Crystal record: WTaMoNi5 (Cm)

WTaMoNi5 was derived from WMo2Ru5 (Fmm2) by replacing 50% of the Mo by Ta in an ordered pattern, then replacing Ru by Ni.

Our DFT code relaxed the cell in PBEsol, with our DFT code's soft PAW datasets, plane waves to 420 eV, Gaussian smearing of 0.1 eV. A copy was also relaxed with the hybrid HSE06 (our DFT code), the machine-learned potential PET-OMat-S and r2SCAN (our DFT code).

Computing times, on virtual CPUs of a shared AMD EPYC server
Method | k-points | One run
PBEsol (our DFT code) | 8×8×8 | 2 min on 1 CPU
TM (VASP) | 8×8×8 | not given
r2SCAN (our DFT code) | 8×8×8 | 1.7 min on 1 CPU
HSE06 (our DFT code) | 7×7×7 | 2.3 min on 6 CPUs
PET-OMat-S | n/a | under 1 s on 1 CPU
One run is the wall time to compute the 8-atom cell from scratch, at fixed geometry with those k-points, plus any analysis of its bands, orbitals and charges, which differs between methods.

The properties listed below are for a state with no moment on Ni. HSE06 tends to make a metal's bands too wide and its moments too large, so a GGA is often nearer to measurement. The density of states is a broadened average over interpolated bands, and can be 20% or more from the value at the Fermi level itself.

The crystal is monoclinic (Cm). Its primitive cell in POSCAR format:
WTaMoNi5
1.0
0 4.1572 4.5404
2.5883 -0.0477 4.5852
2.5883 4.2049 -0.0448
Ta Mo Ni W
1 1 5 1
Direct
0.9048 0.4443 0.5557
0.4355 0.9138 0.0862
0.491 0.4975 0.5025
0.4273 0.4156 0.0741
0.917 0.9259 0.5844
0.5005 0.0313 0.4985
0.0303 0.5015 0.9687
0.0133 0.9898 0.0102

Property | Method and value
Formation energy (eV/atom) | PBEsol gives −0.048, HSE06 gives 0.120, PET-OMat-S gives −0.042, r2SCAN gives 0.018
Volume per atom (Å³) | PBEsol gives 12.47, HSE06 gives 12.58, PET-OMat-S gives 12.87, r2SCAN gives 12.61
Bulk modulus (GPa) | PET-OMat-S gives 225
Density of states at E_F (states/eV per atom) | PBEsol gives 1.08, HSE06 gives 0.49, r2SCAN gives 1.02
Highest phonon at Γ (cm⁻¹) | PET-OMat-S gives 261, r2SCAN gives 269

It has no band gap in PBEsol. It has none in HSE06 either.

At 0 K, r2SCAN finds it unstable against strain.